Relaxed structures: Sr2CdFeO4

Biaxial strain was applied to Sr2CdFeO4 in the (100) plane. Positive strain is tensile. Indices refer to the conventional cell of the ordered crystal (I4/mmm). On the tetragonal axes of the simpler crystal in which Fe and Cd aren't told apart, (100) is of the type {110}. The atoms and the rest of the lattice relaxed, so that the only stress is the imposed one.

Sr2CdFeO4 (I4/mmm), spin-polarized, relaxed in PBEsol (Quantum ESPRESSO):
{"group": "I4/mmm", "cell": {"a": 5.807, "c": 6.698}, "sites": [["Cd", "2b", 0, 0, 0.5], ["Fe", "2a", 0, 0, 0], ["O", "8h", 0.2281, 0.2281, 0], ["Sr", "4d", 0, 0.5, 0.25]]}

Sr2CdFeO4 (I4/mmm), -0.8% biaxial strain in the (100) plane, spin-polarized, relaxed in PBEsol (Quantum ESPRESSO):
{"group": "Immm", "cell": {"a": 5.761, "b": 5.83, "c": 6.643}, "sites": [["Cd", "2c", 0, 0, 0.5], ["Fe", "2a", 0, 0, 0], ["O", "8n", 0.2289, 0.2274, 0], ["Sr", "4j", 0, 0.5, 0.2503]]}

Sr2CdFeO4 (I4/mmm), -1.6% biaxial strain in the (100) plane, spin-polarized, relaxed in PBEsol (Quantum ESPRESSO):
{"group": "Immm", "cell": {"a": 5.714, "b": 5.852, "c": 6.59}, "sites": [["Cd", "2c", 0, 0, 0.5], ["Fe", "2a", 0, 0, 0], ["O", "8n", 0.2296, 0.2268, 0], ["Sr", "4j", 0, 0.5, 0.2505]]}

Sr2CdFeO4 (I4/mmm), -2.4% biaxial strain in the (100) plane, spin-polarized, relaxed in PBEsol (Quantum ESPRESSO):
{"group": "Immm", "cell": {"a": 5.668, "b": 5.874, "c": 6.536}, "sites": [["Cd", "2c", 0, 0, 0.5], ["Fe", "2a", 0, 0, 0], ["O", "8n", 0.2303, 0.2263, 0], ["Sr", "4j", 0, 0.5, 0.2506]]}

Sr2CdFeO4 (I4/mmm), -2.4% biaxial strain in the (100) plane, other dimensions held, spin-polarized, relaxed in PBEsol (Quantum ESPRESSO):
{"group": "Immm", "cell": {"a": 5.668, "b": 5.807, "c": 6.536}, "sites": [["Cd", "2c", 0, 0, 0.5], ["Fe", "2a", 0, 0, 0], ["O", "8n", 0.2301, 0.2275, 0], ["Sr", "4j", 0, 0.5, 0.2504]]}
